Relaxed structures: Na7LiB4O10

Biaxial strain was applied to Na7LiB4O10 in the (001) plane. Positive strain is tensile. Indices refer to the conventional cell of the ordered crystal (P1). The atoms and the rest of the lattice relaxed, so that the only stress is the imposed one.

Na7LiB4O10 (P1), -2% biaxial strain in the (001) plane, relaxed in PBE (VASP):
22
Lattice="1.905 -1.3771 -6.4119 1.646 -6.0903 -0.0173 -6.3931 0 0.0312" pbc="T T T"
Na -2.678 -3.219 -6.267
B 1.013 -2.753 -6.03
O 0.046 -1.721 -5.891
O -2.34 -5.469 -5.661
O 1.604 -3.243 -4.886
B -0.727 -1.533 -4.681
Na -0.504 -4.649 -4.361
Na -3.432 -1.244 -4.31
O -1.49 -2.578 -4.242
O 0.997 -6.407 -4.081
Na -3.656 -4.928 -3.785
Na 0.78 -2.564 -2.611
O -1.26 -5.039 -2.194
Li 0.63 -6.096 -2.145
Na -2.261 -2.839 -2.076
O -3.875 -1.172 -2.032
B -2.061 -5.983 -1.611
O -4.567 -4.463 -1.633
O -0.588 -1.794 -0.89
O -2.795 -5.571 -0.414
B -3.91 -4.68 -0.446
Na -0.189 -4.197 -0.131

Na7LiB4O10 (P1), -1% biaxial strain in the (001) plane, relaxed in PBE (VASP):
22
Lattice="1.9108 -1.3868 -6.3442 1.6629 -6.1524 -0.0097 -6.4584 0 0.0175" pbc="T T T"
Na -2.721 -3.257 -6.185
B 1.036 -2.769 -5.964
O 0.085 -1.714 -5.833
O -2.372 -5.507 -5.601
O 1.637 -3.247 -4.822
B -0.726 -1.528 -4.65
Na -0.531 -4.676 -4.311
Na -3.413 -1.222 -4.275
O -1.47 -2.587 -4.208
O 0.956 -6.446 -4.069
Na -3.735 -4.994 -3.752
Na 0.821 -2.582 -2.589
O -1.327 -5.099 -2.166
Li 0.604 -6.176 -2.113
Na -2.273 -2.87 -2.061
O -3.893 -1.198 -2.002
B -2.112 -6.059 -1.587
O -4.654 -4.536 -1.624
O -0.593 -1.825 -0.889
O -2.881 -5.66 -0.41
B -3.977 -4.739 -0.446
Na -0.192 -4.237 -0.143

Na7LiB4O10 (P1), +1% biaxial strain in the (001) plane, relaxed in PBE (VASP):
22
Lattice="1.9181 -1.4005 -6.2146 1.6964 -6.2767 0.0126 -6.5889 -0.0001 -0.0147" pbc="T T T"
Na -2.804 -3.323 -6.033
B 1.072 -2.806 -5.843
O 0.172 -1.698 -5.701
O -2.429 -5.574 -5.487
O 1.673 -3.31 -4.714
B -0.726 -1.528 -4.583
Na -0.58 -4.735 -4.197
O -1.452 -2.606 -4.16
Na -3.387 -1.164 -4.213
O 0.888 -6.55 -4.02
Na -3.883 -5.123 -3.695
Na 0.902 -2.622 -2.541
O -1.479 -5.192 -2.107
Li 0.611 -6.358 -2.027
Na -2.307 -2.911 -2.039
O -3.94 -1.225 -1.959
O -4.828 -4.667 -1.604
B -2.223 -6.194 -1.543
O -0.608 -1.86 -0.903
O -3.065 -5.835 -0.408
B -4.113 -4.85 -0.444
Na -0.213 -4.322 -0.164

Na7LiB4O10 (P1), +2% biaxial strain in the (001) plane, relaxed in PBE (VASP):
22
Lattice="1.9343 -1.3861 -6.1479 1.7133 -6.3388 0.0421 -6.6542 -0.0001 -0.0181" pbc="T T T"
Na -2.849 -3.317 -5.928
B 1.084 -2.836 -5.782
O 0.229 -1.691 -5.618
O -2.425 -5.559 -5.413
O 1.627 -3.419 -4.667
B -0.709 -1.522 -4.536
Na -0.561 -4.721 -4.104
O -1.451 -2.592 -4.124
Na -3.304 -1.019 -4.132
O 0.893 -6.597 -3.961
Na -3.91 -5.161 -3.641
Na 0.965 -2.657 -2.508
O -1.663 -5.21 -2.107
Li 0.769 -6.485 -1.964
Na -2.332 -2.898 -2.013
O -3.977 -1.229 -1.926
O -4.933 -4.743 -1.559
B -2.321 -6.25 -1.507
O -0.595 -1.86 -0.922
O -3.174 -5.925 -0.372
B -4.186 -4.897 -0.414
Na -0.251 -4.386 -0.163

Na7LiB4O10 (P1), +2% biaxial strain in the (001) plane, other dimensions held, relaxed in PBE (VASP):
22
Lattice="1.9513 -1.4232 -6.2787 1.7132 -6.3389 0 -6.6542 -0.0001 0.0001" pbc="T T T"
Na -2.809 -3.345 -6.073
B 1.104 -2.841 -5.885
O 0.185 -1.745 -5.74
O -2.418 -5.619 -5.576
O 1.707 -3.339 -4.756
B -0.702 -1.556 -4.613
Na -0.584 -4.788 -4.204
O -1.443 -2.62 -4.179
Na -3.4 -1.151 -4.243
O 0.948 -6.632 -4.066
Na -3.883 -5.146 -3.743
Na 0.952 -2.677 -2.552
O -1.67 -5.2 -2.191
Li 0.823 -6.508 -2.059
Na -2.317 -2.883 -2.051
O -3.995 -1.219 -1.973
B -2.318 -6.242 -1.585
O -4.919 -4.762 -1.604
O -0.596 -1.864 -0.888
B -4.171 -4.907 -0.454
O -3.138 -5.913 -0.42
Na -0.242 -4.426 -0.209
